Computed properties of Sr2IrPdO6 (I4/m)

Sr2IrPdO6 was built from Sr2IrNiO6 (I4/m) by replacing Ni by Pd.

Method
PBE: plane-wave DFT (GPAW), gave the structure
PET-OMat-S: machine-learned potential, relaxed for itself
revTPSS: meta-GGA DFT (VASP), at the PBE geometry
LDA: plane-wave DFT (Quantum ESPRESSO), at the PBE geometry

Computing times, on virtual CPUs of a shared server
Method | k-points | One run
PBE (GPAW) | 8×8×8 | 4.9 min on 8 CPUs
LDA (Quantum ESPRESSO) | 8×8×8 | not given
revTPSS (VASP) | 8×8×8 | not given
PET-OMat-S | n/a | under 1 s on 1 CPU
One run is the wall time to compute the 10-atom cell from scratch, at fixed geometry with those k-points, plus any analysis of its bands, orbitals and charges, which differs between methods.

A machine-learned potential finds that this structure, once disturbed, distorts and gains at least 38 meV per atom. The density of states is a broadened average over interpolated bands, and can be 20% or more from the value at the Fermi level itself. PBE often misses the gap of magnetic compounds like this one. The spins were started parallel, and another order may lie lower.

Structure
The crystal is tetragonal (I4/m). Its primitive cell in extended XYZ format, in Å:
10
Lattice="-2.7011 2.7011 4.5596 2.7011 -2.7011 4.5596 2.7011 2.7011 -4.5596" pbc="T T T"
O 0 0 2.578
O 0 0 6.541
O 1.788 0.981 0
O 0.914 1.72 4.56
O 1.72 -0.914 4.56
O 0.981 3.615 0
Pd 0 0 0
Sr 2.701 0 2.28
Sr 0 2.701 2.28
Ir 0 0 4.56

Stability
At 0 K, PET-OMat-S finds it unstable, with imaginary vibration at the zone centre (down to 84i cm⁻¹).

Properties
Property | Method and value
Formation energy (eV/atom) | PBE gives −1.508
Spin moment per atom (μB) | PBE gives 0.25, revTPSS gives 0.26, LDA gives 0.20
Volume per atom (Å³) | PBE gives 13.31, PET-OMat-S gives 13.32
Density of states at E_F (states/eV per atom) | PBE gives 0.42, revTPSS gives 0.33, LDA gives 0.65

It has no band gap in PBE, and the states at the Fermi level are mainly Ir d, O p and Pd d.